Relaxed structures: Mg4Pd6SnPb

In Mg4Pd6SnPb, every Mg atom was replaced by Zn, Cd or In. Each began in the structure of Mg4Pd6SnPb, and the atoms and the lattice relaxed within its symmetry.

Mg4Pd6SnPb (C2/m), relaxed in r2SCAN+rVV10:
{"group": "C2/m", "cell": {"a": 13.584, "b": 4.527, "c": 7.887, "beta": 125.19}, "sites": [["Mg", "4i", 0.1686, 0.5, 0.0022], ["Mg", "4i", 0.169, 0, 0.5022], ["Pb", "2a", 0, 0, 0], ["Pd", "4i", 0.0867, 0, 0.7465], ["Pd", "4i", 0.0886, 0.5, 0.2627], ["Pd", "4i", 0.246, 0.5, 0.7474], ["Sn", "2d", 0, 0.5, 0.5]]}

Mg4Pd6SnPb (C2/m), relaxed in HISS:
{"group": "C2/m", "cell": {"a": 13.629, "b": 4.561, "c": 7.919, "beta": 125.4}, "sites": [["Mg", "4i", 0.1672, 0.5, 0.001], ["Mg", "4i", 0.1678, 0, 0.5009], ["Pb", "2a", 0, 0, 0], ["Pd", "4i", 0.086, 0, 0.7456], ["Pd", "4i", 0.0879, 0.5, 0.2622], ["Pd", "4i", 0.246, 0.5, 0.7479], ["Sn", "2d", 0, 0.5, 0.5]]}

Zn4Pd6SnPb (C2/m), unstable to distortion according to a learned potential, relaxed in PBEsol:
{"group": "C2/m", "cell": {"a": 13.406, "b": 4.384, "c": 7.62, "beta": 124.46}, "sites": [["Pb", "2d", 0, 0.5, 0.5], ["Pd", "4i", 0.093, 0.5, 0.253], ["Pd", "4i", 0.0972, 0, 0.7708], ["Pd", "4i", 0.2462, 0, 0.2492], ["Sn", "2a", 0, 0, 0], ["Zn", "4i", 0.172, 0.5, 0.0051], ["Zn", "4i", 0.1728, 0, 0.5065]]}

Zn4Pd6SnPb (C2/m), unstable to distortion according to a learned potential, relaxed in HSE06:
{"group": "C2/m", "cell": {"a": 13.479, "b": 4.44, "c": 7.713, "beta": 124.83}, "sites": [["Pb", "2a", 0, 0, 0], ["Pd", "4i", 0.09, 0, 0.7495], ["Pd", "4i", 0.0932, 0.5, 0.2676], ["Pd", "4i", 0.2465, 0.5, 0.7496], ["Sn", "2d", 0, 0.5, 0.5], ["Zn", "4i", 0.173, 0, 0.5065], ["Zn", "4i", 0.1732, 0.5, 0.0066]]}

Cd4Pd6SnPb (C2/m), relaxed in PBEsol:
{"group": "C2/m", "cell": {"a": 13.771, "b": 4.578, "c": 7.98, "beta": 125.04}, "sites": [["Cd", "4i", 0.1749, 0.5, 0.0122], ["Cd", "4i", 0.1766, 0, 0.5061], ["Pb", "2a", 0, 0, 0], ["Pd", "4i", 0.0756, 0.5, 0.2518], ["Pd", "4i", 0.0767, 0, 0.7344], ["Pd", "4i", 0.2404, 0.5, 0.744], ["Sn", "2d", 0, 0.5, 0.5]]}

Cd4Pd6SnPb (C2/m), relaxed in HSE06:
{"group": "C2/m", "cell": {"a": 13.917, "b": 4.63, "c": 8.038, "beta": 125.16}, "sites": [["Cd", "4i", 0.1743, 0.5, 0.0114], ["Cd", "4i", 0.1757, 0, 0.5057], ["Pb", "2a", 0, 0, 0], ["Pd", "4i", 0.0755, 0.5, 0.2516], ["Pd", "4i", 0.0765, 0, 0.7345], ["Pd", "4i", 0.2403, 0.5, 0.7435], ["Sn", "2d", 0, 0.5, 0.5]]}

In4Pd6SnPb (C2/m), relaxed in PBEsol:
{"group": "C2/m", "cell": {"a": 13.904, "b": 4.621, "c": 8.105, "beta": 125.01}, "sites": [["In", "4i", 0.1702, 0.5, 0.0061], ["In", "4i", 0.1723, 0, 0.5026], ["Pb", "2a", 0, 0, 0], ["Pd", "4i", 0.0806, 0, 0.7336], ["Pd", "4i", 0.0825, 0.5, 0.2648], ["Pd", "4i", 0.2391, 0.5, 0.7394], ["Sn", "2d", 0, 0.5, 0.5]]}

In4Pd6SnPb (C2/m), relaxed in r2SCAN+rVV10:
{"group": "C2/m", "cell": {"a": 13.922, "b": 4.625, "c": 8.128, "beta": 124.98}, "sites": [["In", "4i", 0.1703, 0.5, 0.0057], ["In", "4i", 0.1723, 0, 0.5032], ["Pb", "2a", 0, 0, 0], ["Pd", "4i", 0.0807, 0, 0.734], ["Pd", "4i", 0.0829, 0.5, 0.2654], ["Pd", "4i", 0.2395, 0.5, 0.7398], ["Sn", "2d", 0, 0.5, 0.5]]}

In4Pd6SnPb (C2/m), relaxed in HISS:
{"group": "C2/m", "cell": {"a": 13.925, "b": 4.635, "c": 8.131, "beta": 124.96}, "sites": [["In", "4i", 0.1698, 0.5, 0.0044], ["In", "4i", 0.1716, 0, 0.5034], ["Pb", "2a", 0, 0, 0], ["Pd", "4i", 0.0806, 0, 0.7347], ["Pd", "4i", 0.0834, 0.5, 0.265], ["Pd", "4i", 0.2401, 0.5, 0.7392], ["Sn", "2d", 0, 0.5, 0.5]]}

In4Pd6SnPb (C2/m), relaxed in HSE06:
{"group": "C2/m", "cell": {"a": 13.987, "b": 4.652, "c": 8.162, "beta": 124.97}, "sites": [["In", "4i", 0.1701, 0, 0.5052], ["In", "4i", 0.172, 0.5, 0.0032], ["Pb", "2d", 0, 0.5, 0.5], ["Pd", "4i", 0.0804, 0.5, 0.2335], ["Pd", "4i", 0.083, 0, 0.7655], ["Pd", "4i", 0.2392, 0, 0.2388], ["Sn", "2a", 0, 0, 0]]}

Zn4Pd6SnPb (C2/m), held on the lattice of Mg4Pd6SnPb, relaxed in r2SCAN:
{"group": "C2/m", "cell": {"a": 13.64, "b": 4.547, "c": 7.921, "beta": 125.19}, "sites": [["Pb", "2d", 0, 0.5, 0.5], ["Pd", "4i", 0.0903, 0.5, 0.2468], ["Pd", "4i", 0.0979, 0, 0.7768], ["Pd", "4i", 0.2458, 0, 0.2517], ["Sn", "2a", 0, 0, 0], ["Zn", "4i", 0.1724, 0.5, 0.0067], ["Zn", "4i", 0.1757, 0, 0.5091]]}

Zn4Pd6SnPb (C2/m), held on the lattice of Mg4Pd6SnPb, relaxed in PBEsol:
{"group": "C2/m", "cell": {"a": 13.565, "b": 4.524, "c": 7.887, "beta": 125.16}, "sites": [["Pb", "2a", 0, 0, 0], ["Pd", "4i", 0.0913, 0, 0.748], ["Pd", "4i", 0.0962, 0.5, 0.2744], ["Pd", "4i", 0.2458, 0.5, 0.75], ["Sn", "2d", 0, 0.5, 0.5], ["Zn", "4i", 0.1722, 0, 0.5055], ["Zn", "4i", 0.1735, 0.5, 0.0071]]}

Zn4Pd6SnPb (C2/m), held on the lattice of Mg4Pd6SnPb, relaxed in HSE06:
{"group": "C2/m", "cell": {"a": 13.652, "b": 4.562, "c": 7.928, "beta": 125.32}, "sites": [["Pb", "2a", 0, 0, 0], ["Pd", "4i", 0.0883, 0, 0.7451], ["Pd", "4i", 0.0924, 0.5, 0.2707], ["Pd", "4i", 0.246, 0.5, 0.7505], ["Sn", "2d", 0, 0.5, 0.5], ["Zn", "4i", 0.1738, 0, 0.5077], ["Zn", "4i", 0.1746, 0.5, 0.0078]]}
